Computed properties of YLu3O8 (Cm)

YLu3O8 was derived from YO2 (C2/m) by replacing 75% of the Y by Lu in an ordered pattern.

We optimised the atoms and lattice with plane-wave r2SCAN in our DFT code, keeping the symmetry. We then ran the hybrid HSE06 (VASP) on the result. For comparison we relaxed it with PBEsol (our DFT code).

Computing times, on virtual CPUs of a shared AMD EPYC server
Method | k-points | One run
r2SCAN (our DFT code) | 7×4×7 | 2.3 min on 1 CPU
PBEsol (our DFT code) | 7×4×7 | 1.7 min on 1 CPU
r2SCAN+D3(BJ)-ATM (our DFT code) | 7×4×7 | 66 s on 1 CPU
mTASK (VASP) | 7×4×7 | not given
PBEsol0+SOC (our DFT code) | 4×2×4 | 3.5 min on 4 CPUs
HSE06 (VASP) | 4×2×4 | not given
One run is the wall time to compute the 12-atom cell from scratch, at fixed geometry with those k-points, plus any analysis of its bands, orbitals and charges, which differs between methods.

Property | Method and value
Band gap (eV) | r2SCAN gives 4.34, HSE06 gives 5.90, PBEsol gives 3.70
Formation energy (eV/atom) | r2SCAN gives −3.212, PBEsol gives −3.019
Volume per atom (Å³) | r2SCAN gives 12.30, PBEsol gives 12.13
Mean static permittivity | r2SCAN gives 10.8, PBEsol gives 11.2
Bulk modulus (GPa) | PBEsol gives 167
Harmonic-mean electron mass (m_e) | r2SCAN gives 4.113, PBEsol gives 3.658

In r2SCAN the gap is nearly direct in this ordered cell; the valence edge is mainly O p.

At 0 K, r2SCAN finds no imaginary vibration at the zone centre.

data_YLu3O8
_symmetry_space_group_name_H-M 'Cm'
_symmetry_Int_Tables_number 8
_cell_length_a 13.279
_cell_length_b 3.612
_cell_length_c 6.767
_cell_angle_alpha 90
_cell_angle_beta 114.57
_cell_angle_gamma 90
loop_
_atom_site_label
_atom_site_fract_x
_atom_site_fract_y
_atom_site_fract_z
O1 0.5725 0 0.7223
O2 0.0713 0 0.2135
O3 0.926 0 0.7803
O4 0.4253 0 0.2797
O5 0.725 0 0.1307
O6 0.2281 0 0.633
O7 0.7776 0 0.3701
O8 0.2741 0 0.8714
Lu1 0.885 0 0.0657
Lu2 0.3869 0 0.5669
Y1 0.6152 0 0.433
Lu3 0.113 0 0.9335